Computed properties of Hf3TaSe8 (P-3m1)

The starting structure is that of HfSe2 (P-3m1), with 1/4 of the Hf replaced by Ta in one ordered arrangement.

Structure relaxed by r2SCAN+rVV10 in the program VASP. Also run on that structure: the hybrid HSE06 (VASP). Relaxed separately: rev-vdW-DF2 (Quantum ESPRESSO).

Computing times, on virtual CPUs of a shared Intel Xeon server
Method | k-points | One run
r2SCAN+rVV10 (VASP) | 9×9×1 | not given
rev-vdW-DF2 (Quantum ESPRESSO) | 9×9×1 | 3.1 min on 8 CPUs
TPSS (VASP) | 9×9×1 | not given
MS-B86bl (VASP) | 9×9×1 | not given
HSE06 (VASP) | 10×10×1 | not given
One run is the wall time to compute the 12-atom cell from scratch, at fixed geometry with those k-points, plus any analysis of its bands, orbitals and charges, which differs between methods. HSE06 (VASP) takes its exact exchange from every second k-point along each axis.

HSE06 tends to make a metal's bands too wide and its moments too large, so a GGA is often nearer to measurement. The density of states is a broadened average over interpolated bands, and can be 20% or more from the value at the Fermi level itself.

data_Hf3TaSe8
_symmetry_space_group_name_H-M 'P-3m1'
_symmetry_Int_Tables_number 164
_cell_length_a 3.689
_cell_length_b 3.689
_cell_length_c 24.878
_cell_angle_alpha 90
_cell_angle_beta 90
_cell_angle_gamma 120
loop_
_atom_site_label
_atom_site_fract_x
_atom_site_fract_y
_atom_site_fract_z
Se1 0.6667 0.3333 0.185
Se2 0.3333 0.6667 0.0623
Se3 0.6667 0.3333 0.4364
Se4 0.3333 0.6667 0.3121
Hf1 0 0 0.2486
Hf2 0 0 0.5
Ta1 0 0 0

Property | Method and value
Formation energy (eV/atom) | r2SCAN+rVV10 gives −1.371, rev-vdW-DF2 gives −1.190
Volume per atom (Å³) | r2SCAN+rVV10 gives 24.44, rev-vdW-DF2 gives 24.10
Density of states within 0.4 eV of E_F (states/eV per atom) | r2SCAN+rVV10 gives 0.23, HSE06 gives 0.19, rev-vdW-DF2 gives 0.26

It has no band gap in r2SCAN+rVV10, and the states at the Fermi level are mainly Ta d and Hf d. It has none in HSE06 either.